Hexagonal V2SeP from first principles

V2SeP was derived from V2SeS (P-6m2; itself made from VSe by substitution) by replacing S by P.

We optimised the atoms and lattice with plane-wave PBEsol in VASP, keeping the symmetry. For comparison we relaxed it with the machine-learned potential PET-OMat-S.

Computing times, on virtual CPUs of a shared server
Method | k-points | One run
PBEsol (VASP) | 14×14×6 | not given
r2SCAN (GPAW) | 14×14×6 | 1.9 min on 4 CPUs
PET-OMat-S | n/a | under 1 s on 1 CPU
One run is the wall time to compute the 4-atom cell from scratch, at fixed geometry with those k-points, plus any analysis of its bands, orbitals and charges, which differs between methods.

A machine-learned potential finds that this structure, once disturbed, distorts and gains at least 23 meV per atom. The density of states is a broadened average over interpolated bands, and can be 20% or more from the value at the Fermi level itself. The formation energy's elemental references include orthorhombic P. The Fermi velocity is from interpolated bands, which at times puts it 10 to 20% too low.

The crystal is hexagonal (P-6m2). Its primitive cell in JSON:
{"lattice_angstrom": [[3.1843, 0.0, 0.0], [-1.5922, 2.7577, 0.0], [0.0, 0.0, 6.3374]], "species": ["P", "V", "V", "Se"], "fractional": [[0.6667, 0.3333, 0.5], [0.0, 0.0, 0.263], [0.0, 0.0, 0.737], [0.3333, 0.6667, 0.0]]}

Property | PBEsol | PET-OMat-S
Formation energy (eV/atom) | −0.766 | −0.648
Volume per atom (Å³) | 13.91 | 14.55
Bulk modulus (GPa) | n/a | 136
Density of states at E_F (states/eV per atom) | 0.66 | n/a
Mean Fermi velocity (10⁵ m/s) | 3.0 | n/a

It has no band gap in PBEsol, and the states at the Fermi level are mainly V d.

At 0 K, PET-OMat-S finds it unstable, with imaginary vibration in a supercell of 16 atoms (down to 31i cm⁻¹).